Relaxed structures: Ga4Se3S

In strained Ga4Se3S, one Se atom in 12 (site 1 of 3) was replaced by Sb or Bi. All runs used one cell of 32 atoms, in which the atoms and the lattice normal to the strained plane relaxed.

Ga4Se3S (P3m1), under +2% of biaxial strain in the (0001) plane, relaxed in PBE+D3(BJ) (GPAW):
{"group": "P3m1", "cell": {"a": 3.812, "c": 15.546}, "sites": [["Ga", "1a", 0, 0, 0.4186], ["Ga", "1a", 0, 0, 0.5764], ["Ga", "1c", "2/3", "1/3", 0.0842], ["Ga", "1c", "2/3", "1/3", 0.9261], ["S", "1a", 0, 0, 0.1483], ["Se", "1a", 0, 0, 0.8512], ["Se", "1b", "1/3", "2/3", 0.3437], ["Se", "1b", "1/3", "2/3", 0.6517]]}

Sb substituting for Se (site 1 of 3) in Ga4Se3S (P3m1), under +2% of biaxial strain in the (0001) plane, 1 in 12, spin-polarized, relaxed in PBE+D3(BJ) (GPAW):
{"group": "P3m1", "cell": {"a": 7.624, "c": 15.509}, "sites": [["Ga", "1a", 0, 0, 0.4167], ["Ga", "1a", 0, 0, 0.5749], ["Ga", "1c", "2/3", "1/3", 0.0865], ["Ga", "1c", "2/3", "1/3", 0.9278], ["Ga", "3d", 0.0002, 0.5001, 0.4172], ["Ga", "3d", 0.0008, 0.5004, 0.5757], ["Ga", "3d", 0.1623, 0.3246, 0.9268], ["Ga", "3d", 0.1667, 0.3333, 0.0858], ["S", "1a", 0, 0, 0.1514], ["S", "3d", 0.5002, 0.0003, 0.1511], ["Sb", "1a", 0, 0, 0.8315], ["Se", "1b", "1/3", "2/3", 0.3423], ["Se", "1b", "1/3", "2/3", 0.6517], ["Se", "3d", 0.0019, 0.5009, 0.8561], ["Se", "3d", 0.3331, 0.1665, 0.6505], ["Se", "3d", 0.3338, 0.1669, 0.3424]]}

Bi substituting for Se (site 1 of 3) in Ga4Se3S (P3m1), under +2% of biaxial strain in the (0001) plane, 1 in 12, relaxed in PBE+D3(BJ) (GPAW):
{"group": "P3m1", "cell": {"a": 7.624, "c": 15.687}, "sites": [["Bi", "1a", 0, 0, 0.8261], ["Ga", "1a", 0, 0, 0.4154], ["Ga", "1a", 0, 0, 0.5716], ["Ga", "1c", "2/3", "1/3", 0.0877], ["Ga", "1c", "2/3", "1/3", 0.9305], ["Ga", "3d", 0.001, 0.5005, 0.416], ["Ga", "3d", 0.0023, 0.5011, 0.5726], ["Ga", "3d", 0.1618, 0.3237, 0.9311], ["Ga", "3d", 0.1666, 0.3333, 0.0881], ["S", "1a", 0, 0, 0.1529], ["S", "3d", 0.5004, 0.0009, 0.1523], ["Se", "1b", "1/3", "2/3", 0.3413], ["Se", "1b", "1/3", "2/3", 0.6491], ["Se", "3d", 0.0026, 0.5013, 0.8598], ["Se", "3d", 0.3339, 0.1669, 0.6464], ["Se", "3d", 0.334, 0.167, 0.3422]]}
